Relaxed structures: MoAl5

In MoAl5, one Mo atom in 8 was replaced by In, Sn or Hf. All runs used one cell of 48 atoms, in which the atoms and the lattice relaxed.

MoAl5 (P6322), relaxed in SG4 (VASP):
{"group": "P6_322", "cell": {"a": 4.877, "c": 8.826}, "sites": [["Al", "2b", 0, 0, 0.25], ["Al", "2c", "1/3", "2/3", 0.25], ["Al", "6g", 0, 0.338, 0], ["Mo", "2d", "1/3", "2/3", 0.75]]}

MoAl5 (P6322), relaxed in r2SCAN+SOC (our DFT code):
{"group": "P6_322", "cell": {"a": 4.873, "c": 8.832}, "sites": [["Al", "2b", 0, 0, 0.25], ["Al", "2c", "1/3", "2/3", 0.25], ["Al", "6g", 0, 0.3371, 0], ["Mo", "2d", "1/3", "2/3", 0.75]]}

In substituting for Mo in MoAl5 (P6322), 1 in 8, relaxed in r2SCAN (our DFT code):
{"group": "P312", "cell": {"a": 9.778, "c": 8.943}, "sites": [["Al", "1b", 0, 0, 0.5], ["Al", "1c", "1/3", "2/3", 0], ["Al", "1d", "1/3", "2/3", 0.5], ["Al", "1e", "2/3", "1/3", 0], ["Al", "3j", 0.1729, 0.3457, 0], ["Al", "3j", 0.35, 0.175, 0], ["Al", "3k", 0.336, 0.168, 0.5], ["Al", "3k", 0.5003, 0.0006, 0.5], ["Al", "6l", 0.0023, 0.3306, 0.7503], ["Al", "6l", 0.0043, 0.1721, 0.2598], ["Al", "6l", 0.1635, 0.5019, 0.2525], ["Al", "6l", 0.5078, 0.1652, 0.2528], ["In", "1a", 0, 0, 0], ["Mo", "1f", "2/3", "1/3", 0.5], ["Mo", "3j", 0.5, 0.0001, 0], ["Mo", "3k", 0.169, 0.3381, 0.5]]}

In substituting for Mo in MoAl5 (P6322), 1 in 8, relaxed in PBEsol (our DFT code):
{"group": "P312", "cell": {"a": 9.79, "c": 8.939}, "sites": [["Al", "1b", 0, 0, 0.5], ["Al", "1c", "1/3", "2/3", 0], ["Al", "1e", "2/3", "1/3", 0], ["Al", "1f", "2/3", "1/3", 0.5], ["Al", "3j", 0.1651, 0.3302, 0], ["Al", "3j", 0.3329, 0.1665, 0], ["Al", "3k", 0.1581, 0.3161, 0.5], ["Al", "3k", 0.5063, 0.0127, 0.5], ["Al", "6l", 0.0027, 0.339, 0.2503], ["Al", "6l", 0.161, 0.4987, 0.7601], ["Al", "6l", 0.1683, 0.0104, 0.7528], ["Al", "6l", 0.4963, 0.1681, 0.7525], ["In", "1d", "1/3", "2/3", 0.5], ["Mo", "1a", 0, 0, 0], ["Mo", "3j", 0.5025, 0.0051, 0], ["Mo", "3k", 0.3331, 0.1665, 0.5]]}

In substituting for Mo in MoAl5 (P6322), 1 in 8, relaxed in SG4 (VASP):
{"group": "P312", "cell": {"a": 9.789, "c": 8.94}, "sites": [["Al", "1a", 0, 0, 0], ["Al", "1d", "1/3", "2/3", 0.5], ["Al", "1e", "2/3", "1/3", 0], ["Al", "1f", "2/3", "1/3", 0.5], ["Al", "3j", 0.1582, 0.3164, 0], ["Al", "3j", 0.5063, 0.0125, 0], ["Al", "3k", 0.1652, 0.3304, 0.5], ["Al", "3k", 0.3329, 0.1665, 0.5], ["Al", "6l", 0.0027, 0.3389, 0.7504], ["Al", "6l", 0.1611, 0.4988, 0.2599], ["Al", "6l", 0.1683, 0.0102, 0.2528], ["Al", "6l", 0.4964, 0.1682, 0.2524], ["In", "1c", "1/3", "2/3", 0], ["Mo", "1b", 0, 0, 0.5], ["Mo", "3j", 0.3332, 0.1666, 0], ["Mo", "3k", 0.5025, 0.005, 0.5]]}

In substituting for Mo in MoAl5 (P6322), 1 in 8, relaxed in r2SCAN+SOC (our DFT code):
{"group": "P312", "cell": {"a": 9.778, "c": 8.944}, "sites": [["Al", "1a", 0, 0, 0], ["Al", "1d", "1/3", "2/3", 0.5], ["Al", "1e", "2/3", "1/3", 0], ["Al", "1f", "2/3", "1/3", 0.5], ["Al", "3j", 0.1584, 0.3167, 0], ["Al", "3j", 0.5062, 0.0124, 0], ["Al", "3k", 0.1653, 0.3307, 0.5], ["Al", "3k", 0.3327, 0.1664, 0.5], ["Al", "6l", 0.0027, 0.3383, 0.7502], ["Al", "6l", 0.1613, 0.4989, 0.2598], ["Al", "6l", 0.1681, 0.0094, 0.2527], ["Al", "6l", 0.4968, 0.1686, 0.2525], ["In", "1c", "1/3", "2/3", 0], ["Mo", "1b", 0, 0, 0.5], ["Mo", "3j", 0.3333, 0.1666, 0], ["Mo", "3k", 0.5024, 0.0047, 0.5]]}

In substituting for Mo in MoAl5 (P6322), 1 in 8, relaxed in HSE06 (our DFT code):
{"group": "P312", "cell": {"a": 9.802, "c": 8.936}, "sites": [["Al", "1b", 0, 0, 0.5], ["Al", "1c", "1/3", "2/3", 0], ["Al", "1d", "1/3", "2/3", 0.5], ["Al", "1e", "2/3", "1/3", 0], ["Al", "3j", 0.1731, 0.3463, 0], ["Al", "3j", 0.3521, 0.1761, 0], ["Al", "3k", 0.3365, 0.1682, 0.5], ["Al", "3k", 0.5001, 0.0002, 0.5], ["Al", "6l", 0.0033, 0.3304, 0.7505], ["Al", "6l", 0.005, 0.1727, 0.2606], ["Al", "6l", 0.1627, 0.5016, 0.2526], ["Al", "6l", 0.5097, 0.1647, 0.2531], ["In", "1a", 0, 0, 0], ["Mo", "1f", "2/3", "1/3", 0.5], ["Mo", "3j", 0.5001, 0.0002, 0], ["Mo", "3k", 0.1693, 0.3386, 0.5]]}

Sn substituting for Mo in MoAl5 (P6322), 1 in 8, relaxed in r2SCAN (our DFT code):
{"group": "P312", "cell": {"a": 9.784, "c": 8.956}, "sites": [["Al", "1b", 0, 0, 0.5], ["Al", "1c", "1/3", "2/3", 0], ["Al", "1e", "2/3", "1/3", 0], ["Al", "1f", "2/3", "1/3", 0.5], ["Al", "3j", 0.1651, 0.3302, 0], ["Al", "3j", 0.3327, 0.1664, 0], ["Al", "3k", 0.1577, 0.3154, 0.5], ["Al", "3k", 0.5069, 0.0138, 0.5], ["Al", "6l", 0.0036, 0.3393, 0.2504], ["Al", "6l", 0.1601, 0.4977, 0.76], ["Al", "6l", 0.1683, 0.0099, 0.753], ["Al", "6l", 0.4967, 0.1693, 0.7528], ["Mo", "1a", 0, 0, 0], ["Mo", "3j", 0.5025, 0.0051, 0], ["Mo", "3k", 0.3333, 0.1666, 0.5], ["Sn", "1d", "1/3", "2/3", 0.5]]}

Sn substituting for Mo in MoAl5 (P6322), 1 in 8, relaxed in PBEsol (our DFT code):
{"group": "P312", "cell": {"a": 9.797, "c": 8.953}, "sites": [["Al", "1a", 0, 0, 0], ["Al", "1d", "1/3", "2/3", 0.5], ["Al", "1e", "2/3", "1/3", 0], ["Al", "1f", "2/3", "1/3", 0.5], ["Al", "3j", 0.1573, 0.3146, 0], ["Al", "3j", 0.5071, 0.0143, 0], ["Al", "3k", 0.1648, 0.3297, 0.5], ["Al", "3k", 0.333, 0.1665, 0.5], ["Al", "6l", 0.0037, 0.3401, 0.7506], ["Al", "6l", 0.1599, 0.4976, 0.2606], ["Al", "6l", 0.1685, 0.0112, 0.253], ["Al", "6l", 0.4962, 0.1689, 0.2528], ["Mo", "1b", 0, 0, 0.5], ["Mo", "3j", 0.3331, 0.1666, 0], ["Mo", "3k", 0.5027, 0.0055, 0.5], ["Sn", "1c", "1/3", "2/3", 0]]}

Sn substituting for Mo in MoAl5 (P6322), 1 in 8, relaxed in SG4 (VASP):
{"group": "P312", "cell": {"a": 9.795, "c": 8.953}, "sites": [["Al", "1b", 0, 0, 0.5], ["Al", "1c", "1/3", "2/3", 0], ["Al", "1e", "2/3", "1/3", 0], ["Al", "1f", "2/3", "1/3", 0.5], ["Al", "3j", 0.165, 0.3299, 0], ["Al", "3j", 0.333, 0.1665, 0], ["Al", "3k", 0.1575, 0.315, 0.5], ["Al", "3k", 0.507, 0.0139, 0.5], ["Al", "6l", 0.0037, 0.3399, 0.2506], ["Al", "6l", 0.16, 0.4976, 0.7602], ["Al", "6l", 0.1685, 0.0109, 0.753], ["Al", "6l", 0.4963, 0.1689, 0.7527], ["Mo", "1a", 0, 0, 0], ["Mo", "3j", 0.5027, 0.0053, 0], ["Mo", "3k", 0.3332, 0.1666, 0.5], ["Sn", "1d", "1/3", "2/3", 0.5]]}

Sn substituting for Mo in MoAl5 (P6322), 1 in 8, relaxed in r2SCAN+SOC (our DFT code):
{"group": "P312", "cell": {"a": 9.783, "c": 8.956}, "sites": [["Al", "1b", 0, 0, 0.5], ["Al", "1c", "1/3", "2/3", 0], ["Al", "1e", "2/3", "1/3", 0], ["Al", "1f", "2/3", "1/3", 0.5], ["Al", "3j", 0.1651, 0.3303, 0], ["Al", "3j", 0.3327, 0.1664, 0], ["Al", "3k", 0.1577, 0.3154, 0.5], ["Al", "3k", 0.5069, 0.0138, 0.5], ["Al", "6l", 0.0036, 0.3393, 0.2504], ["Al", "6l", 0.1601, 0.4977, 0.76], ["Al", "6l", 0.1683, 0.0099, 0.753], ["Al", "6l", 0.4967, 0.1693, 0.7528], ["Mo", "1a", 0, 0, 0], ["Mo", "3j", 0.5025, 0.005, 0], ["Mo", "3k", 0.3333, 0.1667, 0.5], ["Sn", "1d", "1/3", "2/3", 0.5]]}

Sn substituting for Mo in MoAl5 (P6322), 1 in 8, relaxed in HSE06 (our DFT code):
{"group": "P312", "cell": {"a": 9.805, "c": 8.952}, "sites": [["Al", "1b", 0, 0, 0.5], ["Al", "1c", "1/3", "2/3", 0], ["Al", "1e", "2/3", "1/3", 0], ["Al", "1f", "2/3", "1/3", 0.5], ["Al", "3j", 0.1648, 0.3296, 0], ["Al", "3j", 0.3332, 0.1666, 0], ["Al", "3k", 0.1567, 0.3133, 0.5], ["Al", "3k", 0.5072, 0.0144, 0.5], ["Al", "6l", 0.004, 0.3407, 0.2507], ["Al", "6l", 0.1596, 0.4979, 0.7609], ["Al", "6l", 0.1689, 0.0123, 0.7532], ["Al", "6l", 0.496, 0.1691, 0.7529], ["Mo", "1a", 0, 0, 0], ["Mo", "3j", 0.5029, 0.0058, 0], ["Mo", "3k", 0.3332, 0.1666, 0.5], ["Sn", "1d", "1/3", "2/3", 0.5]]}

Hf substituting for Mo in MoAl5 (P6322), 1 in 8, relaxed in r2SCAN (our DFT code):
{"group": "P312", "cell": {"a": 9.782, "c": 8.887}, "sites": [["Al", "1a", 0, 0, 0], ["Al", "1d", "1/3", "2/3", 0.5], ["Al", "1e", "2/3", "1/3", 0], ["Al", "1f", "2/3", "1/3", 0.5], ["Al", "3j", 0.1639, 0.3277, 0], ["Al", "3j", 0.5022, 0.0045, 0], ["Al", "3k", 0.1663, 0.3326, 0.5], ["Al", "3k", 0.3331, 0.1665, 0.5], ["Al", "6l", 0.0036, 0.338, 0.7517], ["Al", "6l", 0.1622, 0.4985, 0.2533], ["Al", "6l", 0.1672, 0.0044, 0.2513], ["Al", "6l", 0.4977, 0.1676, 0.2508], ["Hf", "1c", "1/3", "2/3", 0], ["Mo", "1b", 0, 0, 0.5], ["Mo", "3j", 0.3328, 0.1664, 0], ["Mo", "3k", 0.5011, 0.0022, 0.5]]}

Hf substituting for Mo in MoAl5 (P6322), 1 in 8, relaxed in PBEsol (our DFT code):
{"group": "P312", "cell": {"a": 9.791, "c": 8.881}, "sites": [["Al", "1a", 0, 0, 0], ["Al", "1b", 0, 0, 0.5], ["Al", "1d", "1/3", "2/3", 0.5], ["Al", "1e", "2/3", "1/3", 0], ["Al", "3j", 0.0008, 0.5004, 0], ["Al", "3j", 0.1667, 0.3334, 0], ["Al", "3k", 0.0054, 0.5027, 0.5], ["Al", "3k", 0.3291, 0.1645, 0.5], ["Al", "6l", 0.003, 0.1694, 0.7507], ["Al", "6l", 0.171, 0.4994, 0.7513], ["Al", "6l", 0.3362, 0.0044, 0.2515], ["Al", "6l", 0.4957, 0.1658, 0.7534], ["Hf", "1f", "2/3", "1/3", 0.5], ["Mo", "1c", "1/3", "2/3", 0], ["Mo", "3j", 0.3311, 0.1655, 0], ["Mo", "3k", 0.1669, 0.3339, 0.5]]}

Hf substituting for Mo in MoAl5 (P6322), 1 in 8, relaxed in SG4 (VASP):
{"group": "P312", "cell": {"a": 9.791, "c": 8.883}, "sites": [["Al", "1b", 0, 0, 0.5], ["Al", "1c", "1/3", "2/3", 0], ["Al", "1e", "2/3", "1/3", 0], ["Al", "1f", "2/3", "1/3", 0.5], ["Al", "3j", 0.1663, 0.3325, 0], ["Al", "3j", 0.3332, 0.1666, 0], ["Al", "3k", 0.1638, 0.3277, 0.5], ["Al", "3k", 0.5022, 0.0045, 0.5], ["Al", "6l", 0.003, 0.3378, 0.2516], ["Al", "6l", 0.1622, 0.499, 0.7535], ["Al", "6l", 0.1673, 0.0049, 0.7513], ["Al", "6l", 0.4973, 0.1671, 0.7508], ["Hf", "1d", "1/3", "2/3", 0.5], ["Mo", "1a", 0, 0, 0], ["Mo", "3j", 0.5011, 0.0023, 0], ["Mo", "3k", 0.3328, 0.1664, 0.5]]}

Hf substituting for Mo in MoAl5 (P6322), 1 in 8, relaxed in r2SCAN+SOC (our DFT code):
{"group": "P312", "cell": {"a": 9.781, "c": 8.888}, "sites": [["Al", "1b", 0, 0, 0.5], ["Al", "1c", "1/3", "2/3", 0], ["Al", "1d", "1/3", "2/3", 0.5], ["Al", "1e", "2/3", "1/3", 0], ["Al", "3j", 0.1688, 0.3376, 0], ["Al", "3j", 0.3388, 0.1694, 0], ["Al", "3k", 0.3341, 0.167, 0.5], ["Al", "3k", 0.5001, 0.0003, 0.5], ["Al", "6l", 0.001, 0.3298, 0.7517], ["Al", "6l", 0.003, 0.1711, 0.2533], ["Al", "6l", 0.1644, 0.5009, 0.2507], ["Al", "6l", 0.5038, 0.1661, 0.2513], ["Hf", "1a", 0, 0, 0], ["Mo", "1f", "2/3", "1/3", 0.5], ["Mo", "3j", 0.5003, 0.0006, 0], ["Mo", "3k", 0.1678, 0.3356, 0.5]]}

Hf substituting for Mo in MoAl5 (P6322), 1 in 8, relaxed in HSE06 (our DFT code):
{"group": "P312", "cell": {"a": 9.799, "c": 8.882}, "sites": [["Al", "1b", 0, 0, 0.5], ["Al", "1c", "1/3", "2/3", 0], ["Al", "1d", "1/3", "2/3", 0.5], ["Al", "1e", "2/3", "1/3", 0], ["Al", "3j", 0.169, 0.3381, 0], ["Al", "3j", 0.3396, 0.1698, 0], ["Al", "3k", 0.3341, 0.1671, 0.5], ["Al", "3k", 0.5001, 0.0002, 0.5], ["Al", "6l", 0.0014, 0.3298, 0.7519], ["Al", "6l", 0.0039, 0.1716, 0.2536], ["Al", "6l", 0.1638, 0.5006, 0.2508], ["Al", "6l", 0.5046, 0.166, 0.2514], ["Hf", "1a", 0, 0, 0], ["Mo", "1f", "2/3", "1/3", 0.5], ["Mo", "3j", 0.5003, 0.0006, 0], ["Mo", "3k", 0.1679, 0.3358, 0.5]]}
